Relaxed structures: La4Ni3O10

In La4Ni3O10, every Ni atom was replaced by Fe or Pt. Each began in the structure of La4Ni3O10, and the atoms and the lattice relaxed within its symmetry.

La4Pt3O10 (I4/mmm), held on the lattice of La4Ni3O10, relaxed in PBEsol (VASP):
{"group": "I4/mmm", "cell": {"a": 3.8, "c": 27.437}, "sites": [["La", "4e", 0, 0, 0.3015], ["La", "4e", 0, 0, 0.4325], ["O", "4c", 0, 0.5, 0], ["O", "4e", 0, 0, 0.0742], ["O", "4e", 0, 0, 0.2239], ["O", "8g", 0, 0.5, 0.1339], ["Pt", "2a", 0, 0, 0], ["Pt", "4e", 0, 0, 0.1473]]}
